Relaxed structures: NbW2MoSe8

One point defect at a time was put into NbW2MoSe8: Mo-on-Se antisite (next to 1 Nb and 2 W); Se vacancy (next to 2 Mo and 1 W). The perfect cell has 24 atoms. Its lattice was held, and the atoms relaxed.

A neutral Mo-on-Se antisite (next to 1 Nb and 2 W) in NbW2MoSe8 (Pmm2), 24-atom cell, relaxed in rev-vdW-DF2 (VASP):
24
Lattice="-6.684 0 0 3.342 0 5.7883 0 12.9238 0" pbc="T T T"
Nb -1.671 6.559 0.82
Se -5.013 1.649 1.044
Nb -5.013 6.484 0.989
Se -5.013 11.24 1.047
Se -1.671 11.244 1.039
Se -1.671 1.656 1.054
Se -3.287 4.786 1.884
Se -0.055 4.786 1.884
Se -3.352 8.261 1.949
Se 0.01 8.261 1.949
W -3.344 12.904 2.017
W 0.002 12.904 2.017
W -3.264 6.396 3.836
W -0.078 6.396 3.836
Se -3.336 1.654 3.938
Se -0.007 1.654 3.938
Se -3.365 11.239 3.949
Se 0.022 11.239 3.949
Mo 1.671 8.197 4.03
Se 1.671 4.761 4.742
Se -1.671 8.156 4.849
Mo 1.671 0 4.905
Se -1.671 4.687 4.894
Mo -1.671 12.897 4.901

A neutral Se vacancy (next to 2 Mo and 1 W) in NbW2MoSe8 (Pmm2), 24-atom cell, relaxed in rev-vdW-DF2 (VASP):
23
Lattice="-6.684 0 0 3.342 0 5.7883 0 12.9238 0" pbc="T T T"
Se -5.041 11.267 0.937
Se -1.643 11.267 0.937
Se -5.011 1.646 0.97
Se -1.673 1.646 0.97
Nb -5.01 6.468 1.019
Nb -1.674 6.468 1.019
W -3.342 12.912 1.935
Se -3.342 4.734 1.955
Se 0 4.738 1.957
Se -3.342 8.193 1.951
Se 0 8.189 1.952
W 0 12.907 1.982
Se -3.342 1.66 3.841
W -3.342 6.469 3.817
W 0 6.47 3.821
Se 0 11.234 3.852
Se -3.342 11.266 3.889
Se -1.671 4.804 4.81
Se 1.671 4.804 4.81
Se -1.672 8.125 4.812
Se 1.672 8.125 4.812
Mo -1.627 12.918 4.776
Mo 1.627 12.918 4.776
